Relaxed structures: TiSiC2

In TiSiC2, one Si atom in 8 (site 1 of 2) was replaced by Al or Sb. All runs used one cell of 32 atoms, in which the atoms and the lattice relaxed.

Al substituting for Si (site 1 of 2) in TiSiC2 (P3m1), 1 in 8, spin-polarized, relaxed in r2SCAN (VASP):
{"group": "P3m1", "cell": {"a": 6.426, "c": 10.589}, "sites": [["Al", "1b", "1/3", "2/3", 0.057], ["C", "1a", 0, 0, 0.0009], ["C", "1a", 0, 0, 0.4987], ["C", "1b", "1/3", "2/3", 0.2443], ["C", "1c", "2/3", "1/3", 0.7629], ["C", "3d", 0.0005, 0.5002, 0.5002], ["C", "3d", 0.1666, 0.3332, 0.7666], ["C", "3d", 0.333, 0.1665, 0.2328], ["C", "3d", 0.5071, 0.0142, 0.9977], ["Si", "1a", 0, 0, 0.819], ["Si", "3d", 0.336, 0.168, 0.0563], ["Si", "3d", 0.5004, 0.0009, 0.8189], ["Ti", "1a", 0, 0, 0.3033], ["Ti", "1c", "2/3", "1/3", 0.5679], ["Ti", "3d", 0.1665, 0.3331, 0.5684], ["Ti", "3d", 0.5002, 0.0004, 0.3051]]}

Al substituting for Si (site 1 of 2) in TiSiC2 (P3m1), 1 in 8, spin-polarized, relaxed in PBE (GPAW):
{"group": "P3m1", "cell": {"a": 6.457, "c": 10.633}, "sites": [["Al", "1b", "1/3", "2/3", 0.0571], ["C", "1a", 0, 0, 0.0009], ["C", "1a", 0, 0, 0.499], ["C", "1b", "1/3", "2/3", 0.2454], ["C", "1c", "2/3", "1/3", 0.7622], ["C", "3d", 0.0006, 0.5003, 0.5004], ["C", "3d", 0.1666, 0.3332, 0.766], ["C", "3d", 0.3328, 0.1664, 0.2334], ["C", "3d", 0.5071, 0.0142, 0.9978], ["Si", "1a", 0, 0, 0.8185], ["Si", "3d", 0.3358, 0.1679, 0.0563], ["Si", "3d", 0.5004, 0.0008, 0.8183], ["Ti", "1a", 0, 0, 0.304], ["Ti", "1c", "2/3", "1/3", 0.5674], ["Ti", "3d", 0.1665, 0.3331, 0.568], ["Ti", "3d", 0.5003, 0.0007, 0.3057]]}

Sb substituting for Si (site 1 of 2) in TiSiC2 (P3m1), 1 in 8, spin-polarized, relaxed in r2SCAN (VASP):
{"group": "P3m1", "cell": {"a": 6.45, "c": 10.678}, "sites": [["C", "1a", 0, 0, 0.4967], ["C", "1a", 0, 0, 0.9999], ["C", "1b", "1/3", "2/3", 0.2539], ["C", "1c", "2/3", "1/3", 0.7623], ["C", "3d", 0.0016, 0.5008, 0.5022], ["C", "3d", 0.1666, 0.3332, 0.767], ["C", "3d", 0.3341, 0.167, 0.2315], ["C", "3d", 0.5119, 0.0238, 0.9937], ["Sb", "1b", "1/3", "2/3", 0.0595], ["Si", "1a", 0, 0, 0.8183], ["Si", "3d", 0.3338, 0.1669, 0.0578], ["Si", "3d", 0.5014, 0.0028, 0.8126], ["Ti", "1a", 0, 0, 0.3036], ["Ti", "1c", "2/3", "1/3", 0.5656], ["Ti", "3d", 0.1664, 0.3327, 0.5679], ["Ti", "3d", 0.5053, 0.0105, 0.3114]]}

Sb substituting for Si (site 1 of 2) in TiSiC2 (P3m1), 1 in 8, spin-polarized, relaxed in PBE (GPAW):
{"group": "P3m1", "cell": {"a": 6.478, "c": 10.722}, "sites": [["C", "1a", 0, 0, 0.0002], ["C", "1a", 0, 0, 0.4969], ["C", "1b", "1/3", "2/3", 0.2535], ["C", "1c", "2/3", "1/3", 0.762], ["C", "3d", 0.001, 0.5005, 0.5021], ["C", "3d", 0.1665, 0.3331, 0.7663], ["C", "3d", 0.3345, 0.1672, 0.2325], ["C", "3d", 0.5116, 0.0232, 0.9938], ["Sb", "1b", "1/3", "2/3", 0.0594], ["Si", "1a", 0, 0, 0.8178], ["Si", "3d", 0.3336, 0.1668, 0.0581], ["Si", "3d", 0.5012, 0.0025, 0.812], ["Ti", "1a", 0, 0, 0.3044], ["Ti", "1c", "2/3", "1/3", 0.5659], ["Ti", "3d", 0.1662, 0.3325, 0.5674], ["Ti", "3d", 0.5048, 0.0096, 0.3119]]}
